SbVO4 (Cmc21)

This crystal was derived from BiNbO4 (Cmc21) by replacing Bi by Sb, then replacing Nb by V.

r2SCAN: meta-GGA DFT (VASP), gave the structure
B3LYP: hybrid DFT (VASP), at the r2SCAN geometry
PBEsol: plane-wave DFT (Quantum ESPRESSO), relaxed for itself
PET-OMAD-S: machine-learned potential, relaxed for itself

Computing times, on virtual CPUs of a shared Intel Xeon server
Method | k-points | One run
r2SCAN (VASP) | 6×4×6 | not given
r2SCAN (GPAW) | 6×4×6 | 12 min on 8 CPUs
PBEsol (Quantum ESPRESSO) | 6×4×6 | not given
mBJ (VASP) | 6×4×6 | not given
rMGGAC (VASP) | 6×4×6 | not given
B3LYP (VASP) | 4×3×4 | not given
PET-OMAD-S | n/a | under 1 s on 1 CPU
One run is the wall time to compute the 12-atom cell from scratch, at fixed geometry with those k-points, plus any analysis of its bands, orbitals and charges, which differs between methods.

The B3LYP k-mesh misses a band edge, which was reached by a step of 0.08 eV along the r2SCAN bands. Spin-orbit coupling is left out of the properties listed below, though the crystal holds Sb. B3LYP is a global hybrid with parameters that were fitted to molecules.

Orthorhombic, Cmc21 (No. 36), with a = 3.776 Å, b = 14.099 Å, c = 5.799 Å
O 4a (0, 0.1000, 0.389), 4a (0, 0.6790, 0.197), 4a (0, 0.3032, 0.156), 4a (0, 0.4881, 0.169)
V 4a (0, 0.5994, 0.479)
Sb 4a (0, 0.1607, 0.059)

V has 5 O at 1.65 to 1.99 Å; Sb has 4 O at 2.07 to 2.10 Å.

At 0 K, PET-OMAD-S finds no imaginary vibration in a supercell of 48 atoms.

Property | Method and value
Band gap (eV) | r2SCAN gives 1.80, B3LYP gives 3.01, PBEsol gives 1.34
Formation energy (eV/atom) | r2SCAN gives −2.038, PBEsol gives −1.893
Volume per atom (Å³) | r2SCAN gives 12.86, PBEsol gives 12.44, PET-OMAD-S gives 12.60
Bulk modulus (GPa) | PET-OMAD-S gives 45

In r2SCAN the gap is indirect; the conduction edge is mainly V d. Local-orbital PBEsol+U in the program SIESTA has no result, as its relaxation didn't settle in 14 steps. The hybrid HSE06 in the program VASP has no result, as it relaxes the crystal to another structure.

A sample of this composition has been made, with a cell that fits P42/mnm (quoted by Hiroi, 2015).